Crystal record: Mg5Zn3S6SeTe (Cm)

This crystal was derived from Zn8S6SeTe (Cm; itself made from ZnS by substitution) by replacing 62.5% of the Zn by Mg in an ordered pattern.

PBEsol: plane-wave DFT (VASP), gave the structure
SevenNet-l3i5+D3(BJ): machine-learned potential, relaxed for itself

Computing times, on virtual CPUs of a shared server
Method | k-points | One run
PBEsol (VASP) | 7×4×7 | not given
SCAN (GPAW) | 7×4×7 | 2.7 h on 8 CPUs
SevenNet-l3i5+D3(BJ) | n/a | 1.4 s on 1 CPU
One run is the wall time to compute the 16-atom cell from scratch, at fixed geometry with those k-points, plus any analysis of its bands, orbitals and charges, which differs between methods.

Spin-orbit coupling is left out of the properties listed below, though the crystal holds Te. The formation energy's elemental references include the S8 molecule.

data_Mg5Zn3S6SeTe
_symmetry_space_group_name_H-M 'Cm'
_symmetry_Int_Tables_number 8
_cell_length_a 27.001
_cell_length_b 3.998
_cell_length_c 6.975
_cell_angle_alpha 90
_cell_angle_beta 104.71
_cell_angle_gamma 90
loop_
_atom_site_label
_atom_site_fract_x
_atom_site_fract_y
_atom_site_fract_z
S1 0.0308 0 0.3739
S2 0.6587 0 0.6542
S3 0.8958 0 0.9065
S4 0.2809 0 0.9601
S5 0.1616 0 0.1661
S6 0.4087 0 0.3842
Mg1 0.1261 0 0.4593
Mg2 0.881 0 0.5375
Mg3 0.7527 0 0.7586
Mg4 0.9884 0 0.0258
Mg5 0.6343 0 0.9671
Zn1 0.37 0 0.0407
Zn2 0.2506 0 0.2457
Zn3 0.4984 0 0.4752
Se1 0.7829 0 0.4383
Te1 0.5291 0 0.8567

Property | PBEsol | SevenNet-l3i5+D3(BJ)
Band gap (eV) | 1.29 | n/a
Formation energy (eV/atom) | −1.066 | −1.127
Volume per atom (Å³) | 22.76 | 22.75
Bulk modulus (GPa) | n/a | 59

In PBEsol the gap is direct; the valence edge is mainly Te p; the conduction edge is mainly S s and Zn s. SCAN in the program GPAW disagrees on the band gap, giving 1.89 eV. Local-orbital PBE in the program CP2K has no result, as it failed a test of convergence.

At 0 K, SevenNet-l3i5+D3(BJ) finds no imaginary vibration in a supercell of 64 atoms. Its PBEsol energy of mixing from Zn8S6SeTe and Mg8S6SeTe in the Cm structure is +9 meV/atom.